Crystal record: MoCrTe6 (Fm-3m)

This crystal was built from MoCrS6 (Fm-3m; itself made from WTeO6 by substitution) by replacing S by Te.

Structure relaxed by PBE in the program VASP. Relaxed separately: the machine-learned potential PET-OMat-S.

Computing times, on virtual CPUs of a shared server
Method | k-points | One run
PBE (VASP) | 8×8×8 | 2.9 min on 8 CPUs
PET-OMat-S | n/a | under 1 s on 1 CPU
One run is the wall time to compute the 8-atom cell from scratch, at fixed geometry with those k-points, plus any analysis of its bands, orbitals and charges, which differs between methods.

A machine-learned potential finds that this structure, once disturbed, distorts and gains at least 383 meV per atom. The density of states is a broadened average over interpolated bands, and can be 20% or more from the value at the Fermi level itself. The spins were started parallel, and another order may lie lower.

data_MoCrTe6
_symmetry_space_group_name_H-M 'Fm-3m'
_symmetry_Int_Tables_number 225
_cell_length_a 10.611
_cell_length_b 10.611
_cell_length_c 10.611
_cell_angle_alpha 90
_cell_angle_beta 90
_cell_angle_gamma 90
loop_
_atom_site_label
_atom_site_fract_x
_atom_site_fract_y
_atom_site_fract_z
Te1 0 0 0.2472
Cr1 0 0 0
Mo1 0 0 0.5

At 0 K, PET-OMat-S finds it unstable against strain. In PBE it is unstable against its elements.

Property | PBE | PET-OMat-S
Formation energy (eV/atom) | 0.415 | 0.437
Spin moment per atom (μB) | 0.25 | n/a
Volume per atom (Å³) | 37.33 | 38.25
Density of states at E_F (states/eV per atom) | 1.32 | n/a

It has no band gap in PBE, and the states at the Fermi level are mainly Te p, Mo d and Cr d.